Crystal record: Ag3CuSe2 (R32)

Ag3CuSe2 was derived from Ag3AuSe2 (R32) by replacing Au by Cu.

How was it computed?
r2SCAN: meta-GGA DFT (our DFT code), gave the structure
HSE06: hybrid DFT (VASP), at the r2SCAN geometry
PBEsol: plane-wave DFT (VASP), relaxed for itself
SevenNet-l3i5: machine-learned potential, relaxed for itself

Computing times, on virtual CPUs of a shared AMD EPYC server
Method | k-points | One run
r2SCAN (our DFT code) | 7×7×7 | 50 s on 1 CPU
r2SCAN (GPAW) | 7×7×7 | not given
PBEsol (VASP) | 7×7×7 | not given
r2SCAN-L (VASP) | 7×7×7 | not given
HSE06 (VASP) | 6×6×6 | not given
SevenNet-l3i5 | n/a | under 1 s on 1 CPU
One run is the wall time to compute the 6-atom cell from scratch, at fixed geometry with those k-points, plus any analysis of its bands, orbitals and charges, which differs between methods. HSE06 (VASP) takes its exact exchange from every second k-point along each axis.

The density of states is a broadened average over interpolated bands, and can be 20% or more from the value at the Fermi level itself.

Where are the atoms?
The crystal is trigonal (R32). Its primitive cell in extended XYZ format, in Å:
6
Lattice="3.6353 2.0988 2.7811 -3.6353 2.0988 2.7811 0 -4.1976 2.7811" pbc="T T T"
Se 0 0 1.871
Se 0 0 6.473
Ag 1.474 2.099 2.781
Ag -2.555 0.227 2.781
Ag 1.081 -2.326 2.781
Cu 0 0 4.172

What does the calculation predict?
Property | Method and value
Band gap (eV) | r2SCAN gives 0.09, HSE06 gives 0.54, PBEsol gives 0.00
Formation energy (eV/atom) | r2SCAN gives −0.112, PBEsol gives −0.024, SevenNet-l3i5 gives −0.066
Volume per atom (Å³) | r2SCAN gives 21.22, PBEsol gives 20.27, SevenNet-l3i5 gives 21.99
Bulk modulus (GPa) | SevenNet-l3i5 gives 39
Density of states at E_F (states/eV per atom) | PBEsol gives 0.05

r2SCAN+SOC in our DFT code has no result, as its electronic state failed the program's own checks.

What is known of its stability?
At 0 K, SevenNet-l3i5 finds no imaginary vibration in a supercell of 48 atoms.